Crystal record: CsRb2Ag3As2 (R-3m)

The starting structure is a calculated one from the Open Quantum Materials Database.

We optimised the atoms and lattice with plane-wave HSE06 in VASP, keeping the symmetry. We then ran TASK (VASP) on the result. For comparison we relaxed it with r2SCAN (VASP) and the machine-learned potential PET-MAD-S 1.6.

Computing times, on virtual CPUs of a shared Intel Xeon server
Method | k-points | One run
HSE06 (VASP) | 3×3×3 | 5.7 min on 8 CPUs
r2SCAN (VASP) | 5×5×5 | 4.1 min on 1 CPU
TASK (VASP) | 5×5×5 | 3.4 min on 1 CPU
LAK (VASP) | 5×5×5 | 6.2 min on 1 CPU
DD-RSH-CAM (VASP) | 3×3×3 | 2.9 min on 8 CPUs
PET-MAD-S 1.6 | n/a | under 1 s on 1 CPU
One run is the wall time to compute the 8-atom cell from scratch, at fixed geometry with those k-points, plus any analysis of its bands, orbitals and charges, which differs between methods. One run of DD-RSH-CAM (VASP) leaves out the run for its permittivity. Semilocal runs correct the energies, forces and stresses of HSE06 (VASP) for a coarse k-mesh, and a single run's time leaves them out.

TASK is a meta-GGA for band gaps, whose exchange depends strongly on the kinetic energy density, with LDA correlation. The HSE06 k-mesh is coarse, which can put its gap about 0.05 eV off.

The crystal is trigonal (R-3m). Its primitive cell in extended XYZ format, in Å:
8
Lattice="3.1646 -5.4812 0 6.3291 0 0 -3.1646 1.8271 7.3268" pbc="T T T"
As 0 0 5.442
As 6.329 -3.654 1.885
Rb 3.165 -1.827 1.645
Rb 3.165 -1.827 5.682
Ag -1.582 0.914 3.663
Ag 0 -1.827 3.663
Ag 1.582 0.914 3.663
Cs 0 0 0

Property | HSE06 | r2SCAN | PET-MAD-S 1.6 | TASK
Band gap (eV) | 1.96 | 1.58 | n/a | 2.22
Formation energy (eV/atom) | −0.421 | −0.459 | −0.445 | n/a
Volume per atom (Å³) | 31.77 | 30.89 | 30.85 | n/a
Bulk modulus (GPa) | n/a | n/a | 23 | n/a
Harmonic-mean electron mass (m_e) | 0.353 | 0.322 | n/a | 0.367
Harmonic-mean hole mass (m_e) | 0.82 | n/a | n/a | 1.05

At 0 K, PET-MAD-S 1.6 finds no imaginary vibration in a supercell of 64 atoms.